Crystal record: AgBP2S6 (C2)

The starting structure is that of ZnPS3 (C2/m), with Zn replaced by equal parts of Ag and B in one ordered arrangement.

Method
We optimised the atoms and lattice with plane-wave rVV10 in our DFT code, keeping the symmetry. We then ran the hybrid HSE06@PBE (GPAW) on the result. For comparison we relaxed it with r2SCAN+rVV10 (our DFT code).

Computing times, on virtual CPUs of a shared Intel Xeon (Granite Rapids) server
Method | k-points | One run
rVV10 (our DFT code) | 5×5×4 | 1.7 min on 1 CPU
r2SCAN+rVV10 (our DFT code) | 5×5×4 | 52 s on 2 CPUs
HSE06@PBE (GPAW) | 3×3×2 | not given
One run is the wall time to compute the 10-atom cell from scratch, at fixed geometry with those k-points, plus any analysis of its bands, orbitals and charges, which differs between methods.

The HSE06@PBE k-mesh misses a band edge, which was reached by a step of 0.40 eV along the rVV10 bands. The formation energy's elemental references include orthorhombic P and the S8 molecule. The geometry comes from the rVV10 functional, which tends to make lattice constants too large, by up to about 3%.

Structure
{"space_group": "C2 (No. 5)", "abc_angstrom": [5.602, 11.831, 6.524], "angles": [90, 102.36, 90], "sites": [["B", "2a", 0, 0.4058, 0], ["P", "4c", 0.0697, 0.9989, 0.1718], ["S", "4c", 0.2349, 0.1423, 0.28], ["S", "4c", 0.236, 0.4691, 0.2556], ["S", "4c", 0.2992, 0.8455, 0.1898], ["Ag", "2a", 0, 0.6826, 0]]}

Properties
Property | rVV10 | HSE06@PBE | r2SCAN+rVV10
Band gap (eV) | 1.05 | 2.07 | 1.31
Formation energy (eV/atom) | −0.202 | n/a | −0.244
Volume per atom (Å³) | 21.12 | n/a | 20.68
Bulk modulus (GPa) | 25 | n/a | n/a

In rVV10 the gap is direct; the valence edge is mainly S p.

Stability
At 0 K, rVV10 finds no imaginary vibration at the zone centre.